Relaxed structures: CuCNS

In CuCNS, every S atom was replaced by O or Se. Each began in the structure of CuCNS, and the atoms and the lattice relaxed within its symmetry.

CuCNO (P63mc), unstable to distortion according to a learned potential, relaxed in r2SCAN:
{"group": "P6_3mc", "cell": {"a": 3.209, "c": 10.95}, "sites": [["C", "2b", "1/3", "2/3", 0.2872], ["Cu", "2b", "1/3", "2/3", 0.0156], ["N", "2b", "1/3", "2/3", 0.1811], ["O", "2b", "1/3", "2/3", 0.4012]]}

CuCNO (P63mc), unstable to distortion according to a learned potential, relaxed in r2SCAN+D3(BJ):
{"group": "P6_3mc", "cell": {"a": 3.16, "c": 10.962}, "sites": [["C", "2b", "1/3", "2/3", 0.287], ["Cu", "2b", "1/3", "2/3", 0.0162], ["N", "2b", "1/3", "2/3", 0.1811], ["O", "2b", "1/3", "2/3", 0.4008]]}

CuCNSe (P63mc), relaxed in r2SCAN+D3(BJ):
{"group": "P6_3mc", "cell": {"a": 3.978, "c": 11.178}, "sites": [["C", "2b", "1/3", "2/3", 0.2746], ["Cu", "2b", "1/3", "2/3", 0.0026], ["N", "2b", "1/3", "2/3", 0.1706], ["Se", "2b", "1/3", "2/3", 0.4374]]}

CuCNSe (P63mc), held on the lattice of CuCNS, relaxed in r2SCAN+D3(BJ):
{"group": "P6_3mc", "cell": {"a": 3.752, "c": 10.903}, "sites": [["C", "2b", "1/3", "2/3", 0.2751], ["Cu", "2b", "1/3", "2/3", 0.0022], ["N", "2b", "1/3", "2/3", 0.1691], ["Se", "2b", "1/3", "2/3", 0.4387]]}
